Relaxed structures: Ru7IrSi8

One point defect at a time was put into Ru7IrSi8: Ir-on-Si antisite (next to 8 Ru); Ru vacancy (site 3 of 3). The perfect cell has 32 atoms. Its lattice was held, and the atoms relaxed.

Ru7IrSi8 (Fmmm), relaxed in r2SCAN:
{"group": "Fmmm", "cell": {"a": 5.843, "b": 8.258, "c": 16.551}, "sites": [["Ir", "4a", 0, 0, 0], ["Ru", "4b", 0, 0, 0.5], ["Ru", "8i", 0, 0, 0.2493], ["Ru", "16m", 0, 0.2499, 0.1243], ["Si", "8e", 0.25, 0.25, 0], ["Si", "8f", 0.25, 0.25, 0.25], ["Si", "16n", 0.2463, 0, 0.3734]]}

Ru7IrSi8 (Fmmm), relaxed in PBEsol:
{"group": "Fmmm", "cell": {"a": 5.835, "b": 8.245, "c": 16.535}, "sites": [["Ir", "4a", 0, 0, 0], ["Ru", "4b", 0, 0, 0.5], ["Ru", "8i", 0, 0, 0.2493], ["Ru", "16m", 0, 0.2497, 0.1243], ["Si", "8e", 0.25, 0.25, 0], ["Si", "8f", 0.25, 0.25, 0.25], ["Si", "16n", 0.2464, 0, 0.3734]]}

A neutral Ir-on-Si antisite (next to 8 Ru) in Ru7IrSi8 (Fmmm), 32-atom cell, relaxed in r2SCAN:
{"group": "C222", "cell": {"a": 8.258, "b": 16.551, "c": 5.843}, "sites": [["Ir", "2d", 0, 0, 0.5], ["Ir", "4k", 0.25, 0.25, 0.7493], ["Ru", "4k", 0.25, 0.25, 0.252], ["Ru", "8l", 0.0002, 0.3732, 0.7487], ["Ru", "8l", 0.0012, 0.1291, 0.7576], ["Ru", "8l", 0.2429, 0.499, 0.7584], ["Si", "2a", 0, 0, 0], ["Si", "2b", 0, 0.5, 0], ["Si", "2c", 0, 0.5, 0.5], ["Si", "4g", 0, 0.2516, 0], ["Si", "4h", 0, 0.251, 0.5], ["Si", "8l", 0.2439, 0.1204, 0.4958], ["Si", "8l", 0.2469, 0.3747, 0.0044]]}

A neutral Ir-on-Si antisite (next to 8 Ru) in Ru7IrSi8 (Fmmm), 32-atom cell, relaxed in PBEsol:
{"group": "C222", "cell": {"a": 8.245, "b": 16.535, "c": 5.835}, "sites": [["Ir", "2d", 0, 0, 0.5], ["Ir", "4k", 0.25, 0.25, 0.7491], ["Ru", "4k", 0.25, 0.25, 0.2519], ["Ru", "8l", 0.0003, 0.3734, 0.7487], ["Ru", "8l", 0.0012, 0.1287, 0.7569], ["Ru", "8l", 0.2438, 0.4991, 0.7579], ["Si", "2a", 0, 0, 0], ["Si", "2b", 0, 0.5, 0], ["Si", "2c", 0, 0.5, 0.5], ["Si", "4g", 0, 0.2517, 0], ["Si", "4h", 0, 0.2511, 0.5], ["Si", "8l", 0.2441, 0.1205, 0.496], ["Si", "8l", 0.2471, 0.3747, 0.0042]]}

A neutral Ru vacancy (site 3 of 3) in Ru7IrSi8 (Fmmm), 32-atom cell, relaxed in r2SCAN:
{"group": "Amm2", "cell": {"a": 5.843, "b": 8.258, "c": 16.551}, "sites": [["Ir", "2a", 0, 0, 0.9997], ["Ir", "2b", 0.5, 0, 0.4993], ["Ru", "2a", 0, 0, 0.5001], ["Ru", "2a", 0, 0, 0.7507], ["Ru", "2b", 0.5, 0, 0.0008], ["Ru", "2b", 0.5, 0, 0.2507], ["Ru", "2b", 0.5, 0, 0.7495], ["Ru", "4d", 0, 0.2492, 0.8758], ["Ru", "4d", 0, 0.2494, 0.1244], ["Ru", "4e", 0.5, 0.2492, 0.3762], ["Ru", "4e", 0.5, 0.2499, 0.6242], ["Si", "4c", 0.2289, 0, 0.3649], ["Si", "4c", 0.2358, 0, 0.1343], ["Si", "4c", 0.2503, 0, 0.6265], ["Si", "4c", 0.258, 0, 0.8736], ["Si", "8f", 0.2392, 0.242, 0.25], ["Si", "8f", 0.2529, 0.25, 0.5001]]}

A neutral Ru vacancy (site 3 of 3) in Ru7IrSi8 (Fmmm), 32-atom cell, relaxed in PBEsol:
{"group": "Amm2", "cell": {"a": 5.835, "b": 8.245, "c": 16.535}, "sites": [["Ir", "2a", 0, 0, 0.9999], ["Ir", "2b", 0.5, 0, 0.4992], ["Ru", "2a", 0, 0, 0.4999], ["Ru", "2a", 0, 0, 0.7507], ["Ru", "2b", 0.5, 0, 0.0008], ["Ru", "2b", 0.5, 0, 0.2506], ["Ru", "2b", 0.5, 0, 0.7495], ["Ru", "4d", 0, 0.2488, 0.8759], ["Ru", "4d", 0, 0.2498, 0.1242], ["Ru", "4e", 0.5, 0.2489, 0.3761], ["Ru", "4e", 0.5, 0.25, 0.1242], ["Si", "4c", 0.23, 0, 0.3654], ["Si", "4c", 0.2367, 0, 0.134], ["Si", "4c", 0.2502, 0, 0.6266], ["Si", "4c", 0.2577, 0, 0.8735], ["Si", "8f", 0.2393, 0.242, 0.25], ["Si", "8f", 0.2527, 0.25, 0.0001]]}
